Crystal record: Ta2MoWC2 (P3m1)

Ta2MoWC2 was derived from Ta2NbWC2 (P3m1; itself made from Ta2C by substitution) by replacing Nb by Mo.

We optimised the atoms and lattice with plane-wave r2SCAN in our DFT code, keeping the symmetry. For comparison we relaxed it with PBEsol (our DFT code).

Computing times, on virtual CPUs of a shared AMD EPYC server
Method | k-points | One run
r2SCAN (our DFT code) | 13×13×4 | 52 s on 1 CPU
PBEsol (our DFT code) | 13×13×4 | 38 s on 1 CPU
rSCAN (VASP) | 13×13×4 | not given
MS-B86bl (VASP) | 13×13×4 | not given
HSE06 (our DFT code) | 11×11×3 | 96 s on 2 CPUs
HISS (our DFT code) | 11×11×3 | 1.8 min on 2 CPUs
One run is the wall time to compute the 6-atom cell from scratch, at fixed geometry with those k-points, plus any analysis of its bands, orbitals and charges, which differs between methods.

The formation energy's elemental references include diamond-cubic C. The plasma energy is the unscreened one, from the bands' slopes on the Fermi surface, which was sampled on a fine grid of its own, and not on the k-mesh. It is not the plasmon's energy, which is shifted by transitions between bands. Among metals that have been measured, Drude fits to optical data mostly come within 10% of such values for simple and noble metals. They are up to about 40% lower for transition metals and their compounds, and lower still for strongly correlated ones. The mean over directions is a root mean square. Spin-orbit coupling can matter with Ta and W: in tests on metals with 5d elements, it lowered the plasma energy by 5% typically and 17% at most. The resistivity is only the part that phonons cause in a perfect, ordered crystal, by the Boltzmann equation with harmonic phonons and no thermal expansion. In tests, half of 74 compounds measured 1.1 to 2 times r2SCAN's value, or 1.2 to 2.1 times PBEsol's, in part from their defects. A quarter measured more, carbides often several times as much, and a few about a third less than was computed. Spin-orbit coupling is left out, and can matter with Ta or W: in tests with Ta, W, Re, Ir and Pt, leaving it out put the resistivity 4 to 36% low. The mean over directions is the inverse of the mean conductivity, and is near a polycrystal's value.

{"space_group": "P3m1 (No. 156)", "abc_angstrom": [3.086, 3.086, 9.549], "angles": [90, 90, 120], "sites": [["C", "1a", 0, 0, 0.0075], ["C", "1a", 0, 0, 0.4928], ["Mo", "1c", 0.6667, 0.3333, 0.3704], ["Ta", "1b", 0.3333, 0.6667, 0.6213], ["Ta", "1c", 0.6667, 0.3333, 0.878], ["W", "1b", 0.3333, 0.6667, 0.13]]}

Property | r2SCAN | PBEsol
Formation energy (eV/atom) | −0.394 | −0.387
Volume per atom (Å³) | 13.13 | 12.94
Resistivity from phonons at 300 K (mean over directions), in μΩ cm | 17.0 | 14.8
Drude plasma energy (mean over directions), in eV | 5.38 | 5.30

It has no band gap in r2SCAN, and the states at the Fermi level are mainly Ta d, Mo d and W d. It has none in HSE06 or HISS either.

At 0 K, r2SCAN finds no imaginary vibration in a supercell of 300 atoms.